Relaxed structures: NiCu

Films of NiCu with (110) faces were cut to different thicknesses. Each has the bulk's composition, and bare surfaces. Indices refer to the conventional cell of the ordered crystal (C2/m). On the cubic axes of the simpler crystal in which Ni and Cu aren't told apart, (110) is of the type {531}. The in-plane lattice was held at the bulk's, and all atoms relaxed.

NiCu (C2/m), spin-polarized, relaxed in PBE (VASP):
{"group": "C2/m", "cell": {"a": 8.345, "b": 2.52, "c": 4.388, "beta": 99.96}, "sites": [["Cu", "4i", 0.1235, 0.5, 0.8766], ["Ni", "4i", 0.1273, 0, 0.3833]]}

The (110) surface of NiCu (C2/m), 4.8 Å film, spin-polarized, relaxed in PBE (VASP):
8
Lattice="4.3878 0.0001 0 -0.7219 4.2986 0 0 0 17.2057" pbc="T T F"
Ni 2.221 3.316 6.691
Cu 3.669 1.353 7.104
Cu 0.024 3.693 7.653
Ni 1.482 1.698 8.276
Ni 2.184 4.079 8.93
Cu 3.642 2.084 9.553
Cu 0.719 0.125 10.101
Ni 1.445 2.46 10.514

The (110) surface of NiCu (C2/m), 7.2 Å film, spin-polarized, relaxed in PBE (VASP):
12
Lattice="4.3878 0.0001 0 -0.7219 4.2986 0 0 0 19.6154" pbc="T T F"
Ni 2.224 3.303 6.68
Cu 3.671 1.349 7.102
Cu 0.029 3.704 7.645
Ni 1.484 1.719 8.293
Ni 2.17 4.051 8.913
Cu 3.669 2.09 9.508
Cu 0.718 0.127 10.108
Ni 1.496 2.464 10.703
Ni 2.904 0.498 11.323
Cu 3.637 2.811 11.971
Cu 0.717 0.868 12.514
Ni 1.442 3.212 12.935

The (110) surface of NiCu (C2/m), 9.6 Å film, spin-polarized, relaxed in PBE (VASP):
16
Lattice="4.3878 0.0001 0 -0.7219 4.2986 0 0 0 22.0251" pbc="T T F"
Ni 2.225 3.296 6.674
Cu 3.669 1.345 7.106
Cu 0.029 3.705 7.643
Ni 1.484 1.722 8.287
Ni 2.168 4.049 8.917
Cu 3.668 2.089 9.505
Cu 0.721 0.135 10.103
Ni 1.495 2.474 10.714
Ni 2.893 0.482 11.311
Cu 3.667 2.821 11.922
Cu 0.72 0.866 12.52
Ni 1.498 3.206 13.108
Ni 2.904 1.234 13.738
Cu 3.637 3.549 14.382
Cu 0.718 1.611 14.919
Ni 1.441 3.958 15.351
